Crystal record: PtNi7Ge2Si6 (Pm)

The starting structure is that of NiSi (Pnma), with 1/8 of the Ni replaced by Pt and 1/4 of the Si replaced by Ge in one ordered arrangement.

Method
The geometry is from PBEsol (VASP, 500 eV cutoff) under symmetry constraints. Values from the machine-learned potential MACE-MPA-0 follow a separate relaxation.

Computing times, on virtual CPUs of a shared server
Method | k-points | One run
PBEsol (VASP) | 7×10×3 | not given
r2SCAN (GPAW) | 7×10×3 | 23 min on 8 CPUs
MACE-MPA-0 | n/a | under 1 s on 1 CPU
One run is the wall time to compute the 16-atom cell from scratch, at fixed geometry with those k-points, plus any analysis of its bands, orbitals and charges, which differs between methods.

The density of states is a broadened average over interpolated bands, and can be 20% or more from the value at the Fermi level itself. The properties listed below are for a state with no moment on Ni.

Structure
The crystal is monoclinic (Pm). Its primitive cell in POSCAR format:
PtNi7Ge2Si6
1.0
-0.0144 5.2239 0
0 0 -3.3844
-11.3596 0 0
Si Ni Ge Pt
6 7 2 1
Direct
0.8133 0.5 0.3016
0.1901 0 0.2189
0.3209 0.5 0.4572
0.6648 0 0.0381
0.3223 0.5 0.9532
0.6822 0 0.5397
0.5124 0 0.3475
0.4949 0.5 0.1593
0.0099 0 0.4067
0.5022 0 0.8466
0.4969 0.5 0.6486
0.0082 0 0.9068
0.9876 0.5 0.5857
0.8141 0.5 0.7912
0.1858 0 0.7018
0.9942 0.5 0.0971

Properties
Method | Formation energy (eV/atom) | Volume per atom (Å³) | Bulk modulus (GPa) | Density of states within 0.4 eV of E_F (states/eV per atom)
PBEsol | −0.552 | 12.55 | n/a | 0.29
MACE-MPA-0 | −0.472 | 12.91 | 158 | n/a

It has no band gap in PBEsol.

Stability
At 0 K, MACE-MPA-0 finds no imaginary vibration in a supercell of 64 atoms.